Relaxed structures: TaCr2

In TaCr2, one Ta atom in 8 was replaced by Na, Sn or Bi. All runs used one cell of 24 atoms, in which the atoms and the lattice relaxed.

TaCr2 (Fd-3m), relaxed in LAK (VASP):
{"group": "Fd-3m", "origin": 2, "cell": {"a": 6.975}, "sites": [["Cr", "16c", 0, 0, 0], ["Ta", "8b", 0.125, 0.125, 0.625]]}

Na substituting for Ta in TaCr2 (Fd-3m), 1 in 8, relaxed in r2SCAN (VASP):
{"group": "P-43m", "cell": {"a": 6.886}, "sites": [["Cr", "4e", 0.1243, 0.1243, 0.8757], ["Cr", "12i", 0.1245, 0.3749, 0.6251], ["Na", "1b", 0.5, 0.5, 0.5], ["Ta", "3d", 0, 0, 0.5], ["Ta", "4e", 0.2522, 0.2522, 0.2522]]}

Na substituting for Ta in TaCr2 (Fd-3m), 1 in 8, relaxed in PBEsol (VASP):
{"group": "P-43m", "cell": {"a": 6.857}, "sites": [["Cr", "4e", 0.1243, 0.1243, 0.8757], ["Cr", "12i", 0.1243, 0.3748, 0.6252], ["Na", "1b", 0.5, 0.5, 0.5], ["Ta", "3d", 0, 0, 0.5], ["Ta", "4e", 0.2516, 0.2516, 0.2516]]}

Na substituting for Ta in TaCr2 (Fd-3m), 1 in 8, relaxed in MS-PBEl (VASP):
{"group": "P-43m", "cell": {"a": 6.869}, "sites": [["Cr", "4e", 0.1244, 0.1244, 0.8756], ["Cr", "12i", 0.1242, 0.375, 0.625], ["Na", "1b", 0.5, 0.5, 0.5], ["Ta", "3d", 0, 0, 0.5], ["Ta", "4e", 0.2522, 0.2522, 0.2522]]}

Sn substituting for Ta in TaCr2 (Fd-3m), 1 in 8, relaxed in r2SCAN (VASP):
{"group": "P-43m", "cell": {"a": 6.886}, "sites": [["Cr", "4e", 0.1247, 0.1247, 0.8753], ["Cr", "12i", 0.1247, 0.3755, 0.6245], ["Sn", "1b", 0.5, 0.5, 0.5], ["Ta", "3d", 0, 0, 0.5], ["Ta", "4e", 0.2505, 0.2505, 0.2505]]}

Sn substituting for Ta in TaCr2 (Fd-3m), 1 in 8, relaxed in PBEsol (VASP):
{"group": "P-43m", "cell": {"a": 6.857}, "sites": [["Cr", "4e", 0.1246, 0.1246, 0.8754], ["Cr", "12i", 0.1248, 0.3753, 0.6247], ["Sn", "1b", 0.5, 0.5, 0.5], ["Ta", "3d", 0, 0, 0.5], ["Ta", "4e", 0.2503, 0.2503, 0.2503]]}

Sn substituting for Ta in TaCr2 (Fd-3m), 1 in 8, relaxed in MS-PBEl (VASP):
{"group": "P-43m", "cell": {"a": 6.869}, "sites": [["Cr", "4e", 0.1249, 0.1249, 0.8751], ["Cr", "12i", 0.1246, 0.3758, 0.6242], ["Sn", "1b", 0.5, 0.5, 0.5], ["Ta", "3d", 0, 0, 0.5], ["Ta", "4e", 0.2508, 0.2508, 0.2508]]}

Bi substituting for Ta in TaCr2 (Fd-3m), 1 in 8, relaxed in r2SCAN (VASP):
{"group": "P-43m", "cell": {"a": 6.904}, "sites": [["Bi", "1b", 0.5, 0.5, 0.5], ["Cr", "4e", 0.1243, 0.1243, 0.8757], ["Cr", "12i", 0.1232, 0.3746, 0.6254], ["Ta", "3d", 0, 0, 0.5], ["Ta", "4e", 0.2486, 0.2486, 0.2486]]}

Bi substituting for Ta in TaCr2 (Fd-3m), 1 in 8, relaxed in PBEsol (VASP):
{"group": "P-43m", "cell": {"a": 6.875}, "sites": [["Bi", "1b", 0.5, 0.5, 0.5], ["Cr", "4e", 0.1241, 0.1241, 0.8759], ["Cr", "12i", 0.1232, 0.3743, 0.6257], ["Ta", "3d", 0, 0, 0.5], ["Ta", "4e", 0.2484, 0.2484, 0.2484]]}

Bi substituting for Ta in TaCr2 (Fd-3m), 1 in 8, relaxed in MS-PBEl (VASP):
{"group": "P-43m", "cell": {"a": 6.887}, "sites": [["Bi", "1b", 0.5, 0.5, 0.5], ["Cr", "4e", 0.1245, 0.1245, 0.8755], ["Cr", "12i", 0.1231, 0.375, 0.625], ["Ta", "3d", 0, 0, 0.5], ["Ta", "4e", 0.2488, 0.2488, 0.2488]]}

Bi substituting for Ta in TaCr2 (Fd-3m), 1 in 8, relaxed in LAK (VASP):
{"group": "P-43m", "cell": {"a": 6.998}, "sites": [["Bi", "1b", 0.5, 0.5, 0.5], ["Cr", "4e", 0.1243, 0.1243, 0.8757], ["Cr", "12i", 0.1232, 0.3747, 0.6253], ["Ta", "3d", 0, 0, 0.5], ["Ta", "4e", 0.2488, 0.2488, 0.2488]]}
